Relaxed structures: WMoS2Se2

In WMoS2Se2, one Se atom in 8 (next to 3 W) was replaced by P or Sb. All runs used one cell of 24 atoms, in which the atoms and the lattice relaxed.

P substituting for Se (next to 3 W) in WMoS2Se2 (P3m1), 1 in 8, relaxed in PBE+D3(BJ) (VASP):
{"group": "P3m1", "cell": {"a": 6.437, "c": 12.226}, "sites": [["Mo", "1a", 0, 0, 0.7408], ["Mo", "3d", 0.5002, 0.0005, 0.7414], ["P", "1a", 0, 0, 0.1276], ["S", "1a", 0, 0, 0.3853], ["S", "1b", "1/3", "2/3", 0.6169], ["S", "3d", 0.002, 0.501, 0.382], ["S", "3d", 0.3338, 0.1669, 0.6166], ["Se", "1b", "1/3", "2/3", 0.8805], ["Se", "3d", 0.3315, 0.1658, 0.8813], ["Se", "3d", 0.5004, 0.0008, 0.1179], ["W", "1b", "1/3", "2/3", 0.2576], ["W", "3d", 0.3287, 0.1643, 0.2578]]}

Sb substituting for Se (next to 3 W) in WMoS2Se2 (P3m1), 1 in 8, spin-polarized, relaxed in PBE+D3(BJ) (VASP):
{"group": "P3m1", "cell": {"a": 6.438, "c": 12.511}, "sites": [["Mo", "1a", 0, 0, 0.7383], ["Mo", "3d", 0.0004, 0.5002, 0.7369], ["S", "1a", 0, 0, 0.3878], ["S", "1b", "1/3", "2/3", 0.6152], ["S", "3d", 0.0004, 0.5002, 0.3871], ["S", "3d", 0.3326, 0.1663, 0.6156], ["Sb", "1a", 0, 0, 0.1], ["Se", "1b", "1/3", "2/3", 0.8745], ["Se", "3d", 0.0006, 0.5003, 0.1272], ["Se", "3d", 0.3354, 0.1677, 0.8741], ["W", "1b", "1/3", "2/3", 0.2646], ["W", "3d", 0.3307, 0.1653, 0.2656]]}
